Relaxed structures: RuB2

In RuB2, one B atom in 16 was replaced by C, Al or P. All runs used one cell of 24 atoms, in which the atoms and the lattice relaxed.

C substituting for B in RuB2 (Pmmn), 1 in 16, relaxed in r2SCAN:
24
Lattice="0 4.6512 4.0795 0 -4.601 4.022 5.7271 0.0251 4.0507" pbc="T T T"
B 0 -0.909 1.488
B 0 0.918 1.482
B 1.43 -1.389 2.566
B 1.436 1.446 2.592
Ru 2.863 0.021 3.422
Ru 0 0.055 3.404
Ru 1.501 -2.349 4.614
Ru 1.395 2.319 4.678
B 2.884 -3.698 5.478
B 2.871 -0.896 5.516
B 0 0.836 5.536
B 2.843 0.928 5.506
B 2.856 3.73 5.544
C 0 -0.783 5.725
B 1.334 -1.349 6.512
B 4.393 3.277 6.541
B 4.302 -3.164 6.625
B 4.297 -1.364 6.616
B 4.291 1.471 6.643
B 1.425 1.462 6.654
Ru 2.864 0.047 7.473
Ru 0 0.17 7.612
Ru 4.226 -2.324 8.665
Ru 4.332 2.344 8.729

Al substituting for B in RuB2 (Pmmn), 1 in 16, relaxed in r2SCAN:
24
Lattice="0 4.6825 4.0594 0 -4.7078 4.0885 5.8856 -0.0126 4.0739" pbc="T T T"
B 0 1.006 1.419
B 0 -0.904 1.475
B 1.46 -1.409 2.587
B 1.504 1.415 2.575
Ru 0 0.104 3.358
Ru 2.903 -0.032 3.456
Ru 1.645 -2.456 4.666
Ru 1.44 2.343 4.71
Al 0 -1.019 5.471
B 2.935 3.743 5.547
B 2.991 -3.82 5.579
B 2.951 -0.952 5.561
B 2.895 0.875 5.564
B 0 1.08 5.589
B 4.382 1.402 6.649
B 4.406 -3.306 6.687
B 4.425 -1.421 6.661
B 1.479 1.389 6.673
B 1.633 -1.494 6.765
B 4.252 3.201 6.75
Ru 2.982 -0.045 7.53
Ru 0 0.035 7.573
Ru 4.24 -2.469 8.74
Ru 4.446 2.33 8.784

Al substituting for B in RuB2 (Pmmn), 1 in 16, relaxed in PBEsol:
24
Lattice="0 4.6639 4.0436 0 -4.6923 4.0764 5.8465 -0.0142 4.06" pbc="T T T"
B 0 1.004 1.415
B 0 -0.9 1.472
B 1.447 -1.407 2.582
B 1.497 1.41 2.564
Ru 0 0.11 3.352
Ru 2.883 -0.03 3.451
Ru 1.638 -2.453 4.643
Ru 1.429 2.331 4.684
Al 0 -1.014 5.449
B 2.936 -0.953 5.543
B 2.871 0.868 5.544
B 2.91 3.725 5.526
B 2.975 -3.81 5.56
B 0 1.074 5.57
B 4.4 -1.421 6.642
B 1.47 1.379 6.649
B 4.35 1.396 6.624
B 4.376 -3.299 6.665
B 1.622 -1.489 6.743
B 4.224 3.189 6.727
Ru 2.963 -0.044 7.511
Ru 0 0.026 7.556
Ru 4.209 -2.467 8.703
Ru 4.418 2.317 8.744

P substituting for B in RuB2 (Pmmn), 1 in 16, relaxed in r2SCAN:
24
Lattice="0 4.6783 4.0229 0 -4.7489 4.1045 5.8255 -0.0353 4.0637" pbc="T T T"
B 0 0.918 1.413
B 0 -0.929 1.51
B 1.448 -1.449 2.61
B 1.494 1.421 2.576
Ru 2.919 -0.005 3.433
Ru 0 0.111 3.377
Ru 1.595 -2.499 4.707
Ru 1.422 2.303 4.68
P 0 -1.02 5.45
B 2.86 0.832 5.529
B 2.869 3.737 5.512
B 2.965 -3.881 5.57
B 2.956 -0.977 5.553
B 0 0.967 5.553
B 4.331 1.386 6.64
B 4.363 -3.3 6.7
B 1.568 -1.532 6.695
B 4.377 -1.484 6.674
B 1.463 1.414 6.659
B 4.258 3.181 6.655
Ru 0 -0.017 7.535
Ru 2.906 -0.04 7.497
Ru 4.404 2.268 8.743
Ru 4.23 -2.534 8.77
